Computed properties of Hf3Mn (P4/mmm)

Hf3Mn was derived from Ti3Mn (Cmmm; itself made from Ti by substitution) by replacing Ti by Hf.

PBE: plane-wave DFT (VASP), gave the structure
PET-OMat-S: machine-learned potential, relaxed for itself
r2SCAN: meta-GGA DFT (Quantum ESPRESSO), at the PBE geometry

Computing times, on virtual CPUs of a shared server
Method | k-points | One run
PBE (VASP) | 15×15×5 | not given
r2SCAN (Quantum ESPRESSO) | 15×15×5 | 13 min on 12 CPUs
PET-OMat-S | n/a | under 1 s on 1 CPU
One run is the wall time to compute the 4-atom cell from scratch, at fixed geometry with those k-points, plus any analysis of its bands, orbitals and charges, which differs between methods.

The cell's proportions changed by 73% as it relaxed. The density of states is a broadened average over interpolated bands, and can be 20% or more from the value at the Fermi level itself. The properties listed below are for a state with no moment on Mn. The formation energy's elemental references include antiferromagnetic fcc Mn. The Fermi velocity is from interpolated bands, which at times puts it 10 to 20% too low.

Property | PBE | PET-OMat-S | r2SCAN
Formation energy (eV/atom) | −0.038 | −0.052 | n/a
Volume per atom (Å³) | 19.00 | 18.96 | n/a
Bulk modulus (GPa) | n/a | 113 | n/a
Density of states at E_F (states/eV per atom) | 1.28 | n/a | 1.13
Mean Fermi velocity (10⁵ m/s) | 2.9 | n/a | 3.0

It has no band gap in PBE, and the states at the Fermi level are mainly Hf d and Mn d.

At 0 K, PET-OMat-S finds no imaginary vibration in a supercell of 64 atoms.

{"space_group": "P4/mmm (No. 123)", "abc_angstrom": [3.207, 3.207, 7.391], "angles": [90, 90, 90], "sites": [["Hf", "2g", 0, 0, 0.2939], ["Hf", "1c", 0.5, 0.5, 0], ["Mn", "1d", 0.5, 0.5, 0.5]]}